Relaxed structures: Mg5Zn3O8

The amount of F in Mg5Zn3O8 was varied, by putting it in place of one O atom (site 3 of 8) in cells of 48 and 16 atoms. In each cell the atoms and the lattice relaxed.

Mg5Zn3O8 (R3m), relaxed in PBEsol:
{"group": "R3m", "cell": {"a": 2.997, "c": 58.553}, "sites": [["Mg", "3a", 0, 0, 0.1252], ["Mg", "3a", 0, 0, 0.5], ["Mg", "3a", 0, 0, 0.6248], ["Mg", "3a", 0, 0, 0.7504], ["Mg", "3a", 0, 0, 0.8748], ["O", "3a", 0, 0, 0.0634], ["O", "3a", 0, 0, 0.1874], ["O", "3a", 0, 0, 0.3117], ["O", "3a", 0, 0, 0.4378], ["O", "3a", 0, 0, 0.5617], ["O", "3a", 0, 0, 0.6876], ["O", "3a", 0, 0, 0.8126], ["O", "3a", 0, 0, 0.9378], ["Zn", "3a", 0, 0, 0.2498], ["Zn", "3a", 0, 0, 0.3754], ["Zn", "3a", 0, 0, 0.9998]]}

F substituting for O (site 3 of 8) in Mg5Zn3O8 (R3m), 4.17% F, spin-polarized, relaxed in PBEsol:
48
Lattice="-4.5182 -2.6084 0.0002 -4.5183 2.6086 0.0004 1.5073 -0.8702 -19.6891" pbc="T T T"
O -6.022 0 -18.424
O -3.011 0 -18.424
O 0.001 -0.001 -18.424
Mg -3.011 -1.74 -17.31
Mg -4.517 0.869 -17.273
Mg -1.505 0.869 -17.31
O -1.48 -0.885 -16.027
O -4.517 -0.842 -16.028
O -3.035 1.724 -16.028
Zn -4.517 -2.501 -14.852
Zn -6.117 -0.055 -14.852
Zn -2.917 -0.055 -14.852
O -3.012 -1.739 -13.463
O -1.506 0.87 -13.463
F -4.519 0.87 -13.212
Mg -4.518 -0.932 -12.217
Mg -7.476 -0.838 -12.217
Mg -1.56 -0.838 -12.217
O -6.019 0.003 -11.032
O -3.017 0.003 -11.032
O 0 -0.006 -11.032
Mg -3.012 -1.739 -9.778
Mg -4.518 0.87 -9.799
Mg -1.506 0.869 -9.778
O -4.518 -0.869 -8.604
O -1.506 -0.87 -8.604
O -3.012 1.739 -8.604
Mg -6.023 0.001 -7.36
Mg -3.013 0.001 -7.36
Mg 0 -0.002 -7.36
O -3.012 -1.739 -6.178
O -4.518 0.869 -6.177
O -1.506 0.869 -6.178
Mg -4.518 -0.87 -4.934
Mg -1.506 -0.87 -4.934
Mg -3.012 1.739 -4.934
O -6.024 0 -3.772
O -3.012 0 -3.772
O 0 0 -3.772
Zn -6.024 -1.738 -2.503
Zn -3.013 -1.74 -2.503
Zn -4.517 0.869 -2.503
O -4.518 -0.87 -1.255
O -1.506 -0.87 -1.257
O -3.012 1.739 -1.255
Zn -6.024 0.003 -0.042
Zn -3.009 -0.002 -0.042
Zn -0.002 -0.002 -0.043

F substituting for O (site 3 of 8) in Mg5Zn3O8 (R3m), 12.5% F, relaxed in PBEsol:
16
Lattice="-2.9891 0 0 1.4945 -2.5886 0 1.4945 0.8629 21.8908" pbc="T T T"
O 0 -1.726 0.738
Mg -1.495 -0.863 1.929
O 0 0 3.113
Zn 0 -1.726 4.419
F -1.495 -0.863 8.19
Mg 0 0 9.158
O 0 -1.726 10.373
Mg 1.495 -0.863 11.592
O 0 0 12.804
Mg 0 -1.726 14.022
O 1.495 -0.863 15.234
Mg 0 0 16.454
O 0 -1.726 17.639
Zn 1.495 -0.863 18.896
O 0 0 20.134
Zn 0 -1.726 21.377
